Relaxed structures: La2ScTiO6

Hydrostatic pressure was applied to La2ScTiO6. The atoms and the lattice relaxed at each pressure.

La2ScTiO6 (P4/mmm), at 1.5 GPa, spin-polarized, relaxed in PBE (VASP):
{"group": "P4/mmm", "cell": {"a": 5.662, "c": 4.009}, "sites": [["La", "2f", 0, 0.5, 0], ["O", "1a", 0, 0, 0], ["O", "1c", 0.5, 0.5, 0], ["O", "4k", 0.2559, 0.2559, 0.5], ["Sc", "1b", 0, 0, 0.5], ["Ti", "1d", 0.5, 0.5, 0.5]]}

La2ScTiO6 (P4/mmm), at 3 GPa, spin-polarized, relaxed in PBE (VASP):
{"group": "P4/mmm", "cell": {"a": 5.645, "c": 3.998}, "sites": [["La", "2f", 0, 0.5, 0], ["O", "1a", 0, 0, 0], ["O", "1c", 0.5, 0.5, 0], ["O", "4k", 0.2441, 0.2441, 0.5], ["Sc", "1d", 0.5, 0.5, 0.5], ["Ti", "1b", 0, 0, 0.5]]}

La2ScTiO6 (P4/mmm), at 4.5 GPa, spin-polarized, relaxed in PBE (VASP):
{"group": "P4/mmm", "cell": {"a": 5.63, "c": 3.987}, "sites": [["La", "2f", 0, 0.5, 0], ["O", "1a", 0, 0, 0], ["O", "1c", 0.5, 0.5, 0], ["O", "4k", 0.2441, 0.2441, 0.5], ["Sc", "1d", 0.5, 0.5, 0.5], ["Ti", "1b", 0, 0, 0.5]]}

La2ScTiO6 (P4/mmm), at 6 GPa, spin-polarized, relaxed in PBE (VASP):
{"group": "P4/mmm", "cell": {"a": 5.614, "c": 3.977}, "sites": [["La", "2f", 0, 0.5, 0], ["O", "1a", 0, 0, 0], ["O", "1c", 0.5, 0.5, 0], ["O", "4k", 0.2441, 0.2441, 0.5], ["Sc", "1d", 0.5, 0.5, 0.5], ["Ti", "1b", 0, 0, 0.5]]}
